Relaxed structures: Ti3NbN4

Films of Ti3NbN4 with (110) faces were cut to different thicknesses. Each has the bulk's composition, and bare surfaces. Indices refer to the conventional cell of the ordered crystal (P4/mmm). On the cubic axes of the simpler crystal in which Ti and Nb aren't told apart, (110) is of the type {100}. The in-plane lattice was held at the bulk's, and all atoms relaxed.

The (110) surface of Ti3NbN4 (P4/mmm), 4.3 Å film, relaxed in PBE (Quantum ESPRESSO):
16
Lattice="8.5738 0 0 0 4.3027 0 0 0 15.1519" pbc="T T F"
N 2.098 0 6.438
N 6.475 0 6.438
N 4.287 2.151 6.357
N 0 2.151 6.479
Ti 0 0 6.613
Nb 4.287 0 6.623
Ti 2.117 2.151 6.622
Ti 6.457 2.151 6.622
Ti 2.117 0 8.53
Ti 6.457 0 8.53
Ti 0 2.151 8.539
Nb 4.287 2.151 8.529
N 0 0 8.673
N 2.098 2.151 8.713
N 6.475 2.151 8.713
N 4.287 0 8.794

The (110) surface of Ti3NbN4 (P4/mmm), 6.5 Å film, relaxed in PBE (Quantum ESPRESSO):
24
Lattice="8.5738 0 0 0 4.3027 0 0 0 17.3037" pbc="T T F"
N 4.287 2.151 6.333
N 2.105 0 6.443
N 6.469 0 6.443
N 0 2.151 6.469
Nb 4.287 0 6.637
Ti 0 0 6.663
Ti 2.105 2.151 6.662
Ti 6.469 2.151 6.662
N 0 0 8.652
Ti 2.132 0 8.652
N 4.287 0 8.652
Ti 6.442 0 8.652
Ti 0 2.151 8.652
N 2.094 2.151 8.652
Nb 4.287 2.151 8.652
N 6.48 2.151 8.652
Ti 0 0 10.641
Ti 2.105 2.151 10.641
Ti 6.469 2.151 10.641
Nb 4.287 0 10.667
N 0 2.151 10.835
N 2.105 0 10.861
N 6.469 0 10.861
N 4.287 2.151 10.971

The (110) surface of Ti3NbN4 (P4/mmm), 8.6 Å film, relaxed in PBE (Quantum ESPRESSO):
32
Lattice="8.5738 0 0 0 4.3027 0 0 0 19.4556" pbc="T T F"
N 4.287 2.151 6.258
N 2.096 0 6.465
N 6.478 0 6.465
N 0 2.151 6.526
Nb 4.287 0 6.591
Ti 2.153 2.151 6.637
Ti 6.421 2.151 6.637
Ti 0 0 6.67
Nb 4.287 2.151 8.528
N 0 0 8.649
N 2.104 2.151 8.636
N 6.47 2.151 8.636
Ti 2.125 0 8.678
N 4.287 0 8.682
Ti 6.449 0 8.678
Ti 0 2.151 8.714
Ti 0 0 10.741
N 2.104 0 10.819
N 6.47 0 10.819
N 0 2.151 10.806
Ti 2.125 2.151 10.778
N 4.287 2.151 10.774
Ti 6.449 2.151 10.778
Nb 4.287 0 10.928
Ti 2.153 0 12.819
Ti 6.421 0 12.819
Ti 0 2.151 12.786
N 0 0 12.93
Nb 4.287 2.151 12.865
N 2.096 2.151 12.99
N 6.478 2.151 12.99
N 4.287 0 13.197

The (110) surface of Ti3NbN4 (P4/mmm), 10.8 Å film, relaxed in PBE (Quantum ESPRESSO):
40
Lattice="8.5738 0 0 0 4.3027 0 0 0 21.6075" pbc="T T F"
N 4.287 2.151 6.299
N 2.095 0 6.454
N 6.479 0 6.454
N 0 2.151 6.504
Nb 4.287 0 6.622
Ti 0 0 6.667
Ti 2.117 2.151 6.653
Ti 6.457 2.151 6.653
Nb 4.287 2.151 8.602
N 0 0 8.672
Ti 2.118 0 8.66
N 4.287 0 8.663
Ti 6.456 0 8.66
Ti 0 2.151 8.678
N 2.098 2.151 8.67
N 6.476 2.151 8.67
Ti 0 0 10.804
N 2.1 0 10.804
Nb 4.287 0 10.804
N 6.474 0 10.804
N 0 2.151 10.804
Ti 2.11 2.151 10.804
N 4.287 2.151 10.804
Ti 6.464 2.151 10.804
N 0 0 12.935
Ti 2.118 0 12.947
N 4.287 0 12.945
Ti 6.456 0 12.947
Ti 0 2.151 12.929
N 2.098 2.151 12.938
N 6.476 2.151 12.938
Nb 4.287 2.151 13.006
Ti 0 0 14.94
Nb 4.287 0 14.985
Ti 2.117 2.151 14.955
Ti 6.457 2.151 14.955
N 0 2.151 15.103
N 2.095 0 15.154
N 6.479 0 15.154
N 4.287 2.151 15.308
